Relaxed structures: BN

Hydrostatic pressure was applied to BN. The atoms and the lattice relaxed at each pressure.

BN (P63mc), at 2 GPa, relaxed in PBE (ABINIT):
{"group": "P6_3mc", "cell": {"a": 2.548, "c": 4.214}, "sites": [["B", "2b", "1/3", "2/3", 0.4998], ["N", "2b", "1/3", "2/3", 0.1252]]}

BN (P63mc), at 4 GPa, relaxed in PBE (ABINIT):
{"group": "P6_3mc", "cell": {"a": 2.544, "c": 4.206}, "sites": [["B", "2b", "1/3", "2/3", 0.4998], ["N", "2b", "1/3", "2/3", 0.1252]]}

BN (P63mc), at 8 GPa, relaxed in PBE (ABINIT):
{"group": "P6_3mc", "cell": {"a": 2.535, "c": 4.192}, "sites": [["B", "2b", "1/3", "2/3", 0.4997], ["N", "2b", "1/3", "2/3", 0.1253]]}
